Relaxed structures: HfMoSn2Se8

In a sheet of HfMoSn2Se8, one Sn atom in 6 was replaced by Ga or Bi. All runs used one cell of 36 atoms, in which the atoms and the in-plane lattice relaxed.

A sheet of HfMoSn2Se8, relaxed in r2SCAN:
36
Lattice="11.1081 6.6959 0 -11.1081 6.6959 0 0 0 16.2434" pbc="T T F"
Se 0 1.195 6.517
Se -3.703 7.891 6.517
Se 3.703 7.891 6.517
Se -5.477 4.385 6.588
Se -1.929 4.385 6.588
Se 1.929 4.385 6.588
Se 5.477 4.385 6.588
Se -7.405 7.947 6.63
Se 0 7.947 6.63
Se 7.405 7.947 6.63
Se -1.774 11.081 6.588
Se 1.774 11.081 6.588
Mo -3.703 3.334 8.122
Hf 0 3.334 8.122
Mo 3.703 3.334 8.122
Sn -9.257 6.682 8.122
Sn -5.554 6.682 8.122
Sn -1.851 6.682 8.122
Sn 1.851 6.682 8.122
Sn 5.554 6.682 8.122
Sn 9.257 6.682 8.122
Hf -3.703 10.03 8.122
Mo 0 10.03 8.122
Hf 3.703 10.03 8.122
Se -3.703 5.416 9.614
Se 3.703 5.416 9.614
Se 0 12.112 9.614
Se -1.929 2.283 9.655
Se 1.929 2.283 9.655
Se -7.405 5.472 9.726
Se 0 5.472 9.726
Se 7.405 5.472 9.726
Se -5.631 8.979 9.655
Se -1.774 8.979 9.655
Se 1.774 8.979 9.655
Se 5.631 8.979 9.655

A sheet of HfMoSn2Se8, relaxed in PBEsol:
36
Lattice="10.8197 6.6766 0 -10.8197 6.6766 0 0 0 16.2434" pbc="T T F"
Se 0 1.234 6.487
Se -3.607 7.911 6.487
Se 3.607 7.911 6.487
Se -5.331 4.377 6.57
Se -1.882 4.377 6.57
Se 1.882 4.377 6.57
Se 5.331 4.377 6.57
Se -7.213 7.964 6.612
Se 0 7.964 6.612
Se 7.213 7.964 6.612
Se -1.725 11.054 6.57
Se 1.725 11.054 6.57
Mo -3.607 3.324 8.122
Hf 0 3.324 8.122
Mo 3.607 3.324 8.122
Sn -9.016 6.662 8.122
Sn -5.41 6.662 8.122
Sn -1.803 6.662 8.122
Sn 1.803 6.662 8.122
Sn 5.41 6.662 8.122
Sn 9.016 6.662 8.122
Hf -3.607 10.001 8.122
Mo 0 10.001 8.122
Hf 3.607 10.001 8.122
Se -3.607 5.361 9.631
Se 3.607 5.361 9.631
Se 0 12.037 9.631
Se -1.882 2.271 9.673
Se 1.882 2.271 9.673
Se -5.488 8.948 9.673
Se -1.725 8.948 9.673
Se 1.725 8.948 9.673
Se 5.488 8.948 9.673
Se -7.213 5.414 9.756
Se 0 5.414 9.756
Se 7.213 5.414 9.756

A sheet of HfMoSn2Se8, relaxed in HSE06:
36
Lattice="11.1024 6.6832 0 -11.1024 6.6832 0 0 0 16.2434" pbc="T T F"
Se 0 1.179 6.531
Se -3.701 7.862 6.531
Se 3.701 7.862 6.531
Se -5.463 4.381 6.594
Se -1.938 4.381 6.594
Se 1.938 4.381 6.594
Se 5.463 4.381 6.594
Se -1.763 11.064 6.594
Se 1.763 11.064 6.594
Se -7.402 7.913 6.658
Se 0 7.913 6.658
Se 7.402 7.913 6.658
Mo -3.701 3.327 8.122
Hf 0 3.327 8.122
Mo 3.701 3.327 8.122
Sn -9.252 6.669 8.122
Sn -5.551 6.669 8.122
Sn -1.85 6.669 8.122
Sn 1.85 6.669 8.122
Sn 5.551 6.669 8.122
Sn 9.252 6.669 8.122
Hf -3.701 10.01 8.122
Mo 0 10.01 8.122
Hf 3.701 10.01 8.122
Se -1.938 2.274 9.649
Se 1.938 2.274 9.649
Se -3.701 5.425 9.585
Se 3.701 5.425 9.585
Se -5.639 8.957 9.649
Se -1.763 8.957 9.649
Se 1.763 8.957 9.649
Se 5.639 8.957 9.649
Se 0 12.108 9.585
Se -7.402 5.476 9.713
Se 0 5.476 9.713
Se 7.402 5.476 9.713

Ga substituting for Sn in a sheet of HfMoSn2Se8, 1 in 6, relaxed in r2SCAN (doubtful: the cells may differ in a second way, such as a distortion that only some of them made, so their differences needn't come from the stated change):
36
Lattice="11.0923 6.637 0 -11.1298 6.6976 0 0 0 16.2434" pbc="T T F"
Se -0.022 1.159 6.423
Se 1.828 4.406 6.396
Se -1.984 4.386 6.521
Se -3.79 7.862 6.519
Se -5.516 4.414 6.638
Se 5.477 4.395 6.559
Se -7.406 7.907 6.639
Se 7.309 7.881 6.644
Se -1.758 10.938 6.613
Se 3.539 7.783 6.726
Se 0.088 8.001 6.715
Se 1.746 10.967 6.735
Mo 3.51 3.438 7.771
Hf -0.102 3.257 8.027
Sn 9.218 6.525 7.95
Sn -1.832 6.672 8.012
Mo -3.713 3.33 8.122
Ga 1.833 6.648 8.122
Sn -9.278 6.678 8.122
Hf -3.732 9.997 8.122
Sn 5.498 6.624 8.231
Hf 3.768 10.039 8.217
Sn -5.551 6.771 8.293
Mo 0.156 9.858 8.472
Se 1.921 2.329 9.509
Se 3.578 5.295 9.528
Se 0.127 5.513 9.518
Se -1.91 2.245 9.606
Se -3.643 5.415 9.6
Se -5.706 9.055 9.63
Se -0.058 12.087 9.604
Se 7.456 5.434 9.725
Se -1.811 8.901 9.685
Se 5.65 8.91 9.722
Se -7.404 5.5 9.821
Se 1.839 8.89 9.847

Ga substituting for Sn in a sheet of HfMoSn2Se8, 1 in 6, relaxed in PBEsol (doubtful: the cells may differ in a second way, such as a distortion that only some of them made, so their differences needn't come from the stated change):
36
Lattice="10.8243 6.6261 0 -10.831 6.6367 0 0 0 16.2434" pbc="T T F"
Se 0.027 1.177 6.36
Se 1.803 4.459 6.414
Se -1.951 4.331 6.456
Se 5.37 4.44 6.539
Se -3.709 7.857 6.491
Se -7.177 7.881 6.636
Se 7.089 7.889 6.633
Se -1.644 10.841 6.616
Se -5.386 4.395 6.655
Se 3.494 7.787 6.716
Se 0.138 7.996 6.675
Se 1.732 10.902 6.73
Mo 3.491 3.424 7.779
Sn 8.998 6.544 7.914
Sn -1.761 6.604 7.926
Hf -0.069 3.25 7.971
Mo -3.611 3.303 8.122
Sn -9.026 6.622 8.122
Ga 1.801 6.616 8.122
Hf -3.614 9.935 8.122
Sn 5.363 6.629 8.317
Sn -5.395 6.689 8.329
Hf 3.671 9.983 8.272
Mo 0.111 9.809 8.464
Se 1.87 2.331 9.513
Se 0.108 5.446 9.527
Se -1.836 2.212 9.588
Se 3.465 5.236 9.569
Se -3.486 5.343 9.61
Se -5.585 9.028 9.627
Se -0.051 11.988 9.607
Se -1.767 8.793 9.704
Se 7.312 5.375 9.753
Se 1.799 8.774 9.829
Se 5.553 8.902 9.787
Se -7.249 5.429 9.883

Ga substituting for Sn in a sheet of HfMoSn2Se8, 1 in 6, relaxed in HSE06 (doubtful: the cells may differ in a second way, such as a distortion that only some of them made, so their differences needn't come from the stated change):
36
Lattice="11.0857 6.6412 0 -11.1508 6.7482 0 0 0 16.2434" pbc="T T F"
Se 1.817 4.35 6.388
Se -0.093 1.186 6.478
Se -1.791 10.897 6.523
Se -5.455 4.295 6.571
Se 5.448 4.385 6.595
Se -1.974 4.466 6.594
Se -3.899 7.857 6.577
Se 3.479 7.771 6.711
Se -7.404 7.949 6.716
Se 7.323 7.863 6.654
Se 0.036 8.034 6.734
Se 1.721 11.022 6.721
Mo 3.438 3.453 7.814
Sn 9.205 6.388 7.798
Hf -0.149 3.286 8.098
Mo -3.722 3.351 8.122
Sn -9.298 6.725 8.122
Sn -1.853 6.735 8.078
Ga 1.821 6.671 8.122
Hf -3.755 10.046 8.122
Hf 3.79 10.057 8.146
Sn 5.494 6.608 8.165
Sn -5.563 6.955 8.445
Mo 0.203 9.89 8.43
Se 1.92 2.321 9.523
Se 3.605 5.308 9.51
Se 0.162 5.572 9.532
Se -0.106 12.142 9.528
Se -3.682 5.48 9.59
Se 5.615 8.877 9.649
Se -1.807 8.958 9.649
Se -1.99 2.406 9.673
Se 7.54 5.486 9.667
Se -5.719 9.194 9.72
Se -7.352 5.516 9.765
Se 1.824 8.993 9.856

Bi substituting for Sn in a sheet of HfMoSn2Se8, 1 in 6, relaxed in r2SCAN (doubtful: a reported test of magnetic order or of stability may not show what is said of it):
36
Lattice="11.2683 6.7276 0 -11.3295 6.8272 0 0 0 16.2434" pbc="T T F"
Se -5.679 4.452 6.342
Se 3.745 8.037 6.424
Se -1.984 11.195 6.425
Se -3.919 8.05 6.537
Se -0.128 1.263 6.617
Se 1.801 4.372 6.569
Se 1.607 11.229 6.629
Se -2.091 4.374 6.734
Se 7.501 8.101 6.707
Se -7.596 8.201 6.722
Se -0.11 8.215 6.669
Se 5.414 4.361 6.757
Sn -5.742 6.597 7.81
Sn 9.341 6.54 7.881
Hf 3.783 10.189 7.867
Bi 1.815 6.66 8.111
Sn -9.479 6.846 8.097
Sn -1.957 6.791 8.066
Sn 5.577 6.78 8.077
Hf -3.725 10.252 8.072
Hf 0.056 3.481 8.182
Mo 0.136 10.078 8.347
Mo 4.025 3.241 8.536
Mo -3.585 3.279 8.468
Se -3.871 5.529 9.504
Se -0.11 12.309 9.539
Se -7.459 5.591 9.571
Se -1.886 9.101 9.602
Se 5.582 9.092 9.569
Se 1.939 2.266 9.682
Se 3.844 5.395 9.709
Se 7.618 5.573 9.658
Se 1.817 9.237 9.742
Se -0.128 5.49 9.818
Se -5.633 9.079 9.811
Se -1.989 2.336 9.85

Bi substituting for Sn in a sheet of HfMoSn2Se8, 1 in 6, relaxed in PBEsol (doubtful: a reported test of magnetic order or of stability may not show what is said of it):
36
Lattice="10.9976 6.7226 0 -11.0147 6.7508 0 0 0 16.2434" pbc="T T F"
Se 3.652 8.047 6.439
Se -0.08 1.32 6.544
Se -5.427 4.363 6.492
Se -3.741 8.043 6.497
Se -1.832 11.128 6.509
Se 1.87 4.316 6.631
Se 7.332 8.122 6.64
Se -0.059 8.194 6.638
Se 1.609 11.138 6.613
Se -2.024 4.348 6.686
Se 5.291 4.338 6.682
Se -7.364 8.135 6.664
Sn -5.555 6.61 7.896
Sn 9.128 6.622 7.937
Sn -1.879 6.746 8.02
Sn 5.477 6.734 8.008
Sn -9.214 6.772 8.045
Hf 3.706 10.152 8
Bi 1.801 6.659 8.126
Hf -3.599 10.176 8.116
Hf 0.049 3.438 8.206
Mo 0.113 10.051 8.329
Mo -3.577 3.29 8.403
Mo 3.846 3.273 8.444
Se -3.715 5.467 9.541
Se -7.296 5.511 9.647
Se -1.819 9.012 9.643
Se 5.466 9.003 9.621
Se -0.051 12.223 9.556
Se -1.948 2.213 9.737
Se 1.878 2.24 9.698
Se 3.789 5.371 9.697
Se 7.381 5.54 9.691
Se -5.51 8.934 9.721
Se -0.136 5.447 9.827
Se 1.766 9.145 9.756

Bi substituting for Sn in a sheet of HfMoSn2Se8, 1 in 6, relaxed in HSE06 (doubtful: a reported test of magnetic order or of stability may not show what is said of it):
36
Lattice="11.2142 6.6925 0 -11.2862 6.8103 0 0 0 16.2434" pbc="T T F"
Se -5.648 4.426 6.306
Se 3.712 7.99 6.402
Se -1.968 11.123 6.426
Se -3.923 8.021 6.541
Se -0.141 1.26 6.628
Se 1.814 4.342 6.599
Se 1.579 11.203 6.621
Se -2.077 4.364 6.75
Se 7.459 8.06 6.718
Se -7.576 8.182 6.735
Se -0.129 8.176 6.678
Se 5.387 4.349 6.773
Sn -5.724 6.551 7.765
Hf 3.759 10.138 7.839
Sn 9.297 6.479 7.854
Bi 1.794 6.629 8.124
Sn -9.444 6.828 8.097
Sn -1.96 6.764 8.075
Sn 5.531 6.764 8.07
Hf -3.712 10.212 8.098
Hf 0.068 3.465 8.216
Mo 0.129 10.035 8.325
Mo 4.017 3.231 8.541
Mo -3.557 3.264 8.459
Se -3.871 5.521 9.482
Se -7.411 5.587 9.542
Se -0.119 12.27 9.52
Se -1.877 9.05 9.608
Se 5.546 9.053 9.557
Se 1.94 2.234 9.699
Se 3.834 5.383 9.704
Se 7.604 5.566 9.652
Se 1.784 9.229 9.738
Se -0.128 5.477 9.838
Se -5.638 9.067 9.839
Se -2.016 2.355 9.879
